Relaxed structures: HfZr4C5

Films of HfZr4C5 with (110) faces were cut to different thicknesses. Each has the bulk's composition, and bare surfaces. Indices refer to the conventional cell of the ordered crystal (I4/mmm). On the cubic axes of the simpler crystal in which Zr and Hf aren't told apart, (110) is of the type {100}. The in-plane lattice was held at the bulk's, and all atoms relaxed.

The (110) surface of HfZr4C5 (I4/mmm), 4.7 Å film, relaxed in r2SCAN:
20
Lattice="4.6988 0 0 -2.3494 11.7373 0 0 0 15.3287" pbc="T T F"
C 0 0 6.561
Hf 2.349 0 6.588
Zr 0 2.334 6.55
C 2.349 2.324 6.562
C 0 4.69 6.567
Zr 2.349 4.689 6.559
Zr 0 7.049 6.559
C 2.349 7.047 6.567
C 0 9.413 6.562
Zr 2.349 9.403 6.55
Hf 0 0 8.741
C 2.349 0 8.768
C 0 2.324 8.766
Zr 2.349 2.334 8.778
Zr 0 4.689 8.769
C 2.349 4.69 8.762
C 0 7.047 8.762
Zr 2.349 7.049 8.769
Zr 0 9.403 8.778
C 2.349 9.413 8.766

The (110) surface of HfZr4C5 (I4/mmm), 4.7 Å film, relaxed in PBEsol:
20
Lattice="4.6573 0 0 -2.3286 11.6378 0 0 0 15.3287" pbc="T T F"
C 0 0 6.559
Hf 2.329 0 6.59
Zr 0 2.317 6.556
C 2.329 2.308 6.564
Zr 2.329 4.65 6.564
C 0 4.651 6.568
Zr 0 6.988 6.564
C 2.329 6.987 6.568
C 0 9.33 6.564
Zr 2.329 9.321 6.556
Hf 0 0 8.738
C 2.329 0 8.77
C 0 2.308 8.764
Zr 2.329 2.317 8.773
Zr 0 4.65 8.765
C 2.329 4.651 8.761
C 0 6.987 8.761
Zr 2.329 6.988 8.765
Zr 0 9.321 8.773
C 2.329 9.33 8.764

The (110) surface of HfZr4C5 (I4/mmm), 7.0 Å film, relaxed in r2SCAN:
30
Lattice="4.6988 0 0 -2.3494 11.7373 0 0 0 17.6573" pbc="T T F"
C 0 0 6.543
C 2.349 2.322 6.519
C 0 4.692 6.517
C 2.349 7.045 6.517
C 0 9.415 6.519
Hf 2.349 0 6.606
Zr 0 2.331 6.561
Zr 2.349 4.691 6.56
Zr 0 7.046 6.56
Zr 2.349 9.406 6.561
Hf 0 0 8.829
C 2.349 0 8.829
C 0 2.332 8.829
Zr 2.349 2.346 8.829
Zr 0 4.689 8.829
C 2.349 4.691 8.829
C 0 7.046 8.829
Zr 2.349 7.049 8.829
Zr 0 9.391 8.829
C 2.349 9.405 8.829
C 0 0 11.114
Hf 2.349 0 11.052
Zr 0 2.331 11.096
C 2.349 2.322 11.138
C 0 4.692 11.14
Zr 2.349 4.691 11.097
Zr 0 7.046 11.097
C 2.349 7.045 11.14
C 0 9.415 11.138
Zr 2.349 9.406 11.096

The (110) surface of HfZr4C5 (I4/mmm), 7.0 Å film, relaxed in PBEsol:
30
Lattice="4.6573 0 0 -2.3286 11.6378 0 0 0 17.6573" pbc="T T F"
C 0 0 6.545
C 2.329 2.306 6.524
C 0 4.652 6.524
C 2.329 6.986 6.524
C 0 9.332 6.524
Hf 2.329 0 6.617
Zr 0 2.314 6.579
Zr 2.329 4.651 6.578
Zr 0 6.987 6.578
Zr 2.329 9.324 6.579
Hf 0 0 8.829
C 2.329 0 8.829
C 0 2.314 8.829
Zr 2.329 2.326 8.829
Zr 0 4.65 8.829
C 2.329 4.652 8.829
C 0 6.986 8.829
Zr 2.329 6.988 8.829
Zr 0 9.312 8.829
C 2.329 9.324 8.829
Hf 2.329 0 11.04
C 0 0 11.113
Zr 0 2.314 11.078
C 2.329 2.306 11.133
C 0 4.652 11.134
Zr 2.329 4.651 11.079
Zr 0 6.987 11.079
C 2.329 6.986 11.134
C 0 9.332 11.133
Zr 2.329 9.324 11.078

The (110) surface of HfZr4C5 (I4/mmm), 9.3 Å film, relaxed in r2SCAN:
40
Lattice="4.6988 0 0 -2.3494 11.7373 0 0 0 19.986" pbc="T T F"
C 0 0 6.525
Zr 0 2.328 6.547
C 2.349 2.32 6.493
C 0 4.69 6.491
Zr 2.349 4.688 6.543
Zr 0 7.049 6.543
C 2.349 7.047 6.491
C 0 9.417 6.493
Zr 2.349 9.409 6.547
Hf 2.349 0 6.602
Hf 0 0 8.841
C 2.349 0 8.823
C 0 2.331 8.809
Zr 2.349 2.343 8.836
Zr 0 4.691 8.825
C 2.349 4.692 8.802
C 0 7.045 8.802
Zr 2.349 7.046 8.825
Zr 0 9.394 8.836
C 2.349 9.406 8.809
Hf 2.349 0 11.144
C 0 0 11.163
Zr 0 2.343 11.15
C 2.349 2.331 11.177
C 0 4.692 11.184
Zr 2.349 4.691 11.161
Zr 0 7.046 11.161
C 2.349 7.045 11.184
C 0 9.406 11.177
Zr 2.349 9.394 11.15
Hf 0 0 13.384
Zr 2.349 2.328 13.439
Zr 0 4.688 13.443
Zr 2.349 7.049 13.443
Zr 0 9.409 13.439
C 2.349 0 13.461
C 0 2.32 13.493
C 2.349 4.69 13.495
C 0 7.047 13.495
C 2.349 9.417 13.493

The (110) surface of HfZr4C5 (I4/mmm), 9.3 Å film, relaxed in PBEsol:
40
Lattice="4.6573 0 0 -2.3286 11.6378 0 0 0 19.986" pbc="T T F"
C 0 0 6.534
C 2.329 2.304 6.507
C 0 4.651 6.505
C 2.329 6.987 6.505
C 0 9.334 6.507
Hf 2.329 0 6.627
Zr 0 2.312 6.579
Zr 2.329 4.649 6.576
Zr 0 6.989 6.576
Zr 2.329 9.326 6.579
C 2.329 0 8.836
C 0 2.313 8.821
Zr 2.329 2.323 8.847
Zr 0 4.652 8.839
C 2.329 4.653 8.817
C 0 6.985 8.817
Zr 2.329 6.986 8.839
Zr 0 9.314 8.847
C 2.329 9.324 8.821
Hf 0 0 8.853
Hf 2.329 0 11.133
Zr 0 2.323 11.139
Zr 2.329 4.652 11.147
Zr 0 6.986 11.147
Zr 2.329 9.314 11.139
C 0 0 11.15
C 2.329 2.313 11.165
C 0 4.653 11.169
C 2.329 6.985 11.169
C 0 9.324 11.165
Hf 0 0 13.359
Zr 2.329 2.312 13.407
Zr 0 4.649 13.41
Zr 2.329 6.989 13.41
Zr 0 9.326 13.407
C 2.329 0 13.452
C 0 2.304 13.479
C 2.329 4.651 13.481
C 0 6.987 13.481
C 2.329 9.334 13.479
